Relaxed structures: RuCoPtSi6

The Pt and Ru atoms of RuCoPtSi6 were arranged in different patterns on the sites that they share. All patterns used one cell of 18 atoms with 4 of these sites, and the atoms and the lattice relaxed.

RuCoPtSi6 (Fmm2), relaxed in PBE (VASP):
{"group": "Fmm2", "cell": {"a": 5.461, "b": 5.467, "c": 17.739}, "sites": [["Co", "4a", 0, 0, 0.9995], ["Pt", "4a", 0, 0, 0.3384], ["Ru", "4a", 0, 0, 0.6629], ["Si", "8b", 0.25, 0.25, 0.0759], ["Si", "8b", 0.25, 0.25, 0.2459], ["Si", "8b", 0.25, 0.25, 0.4278]]}
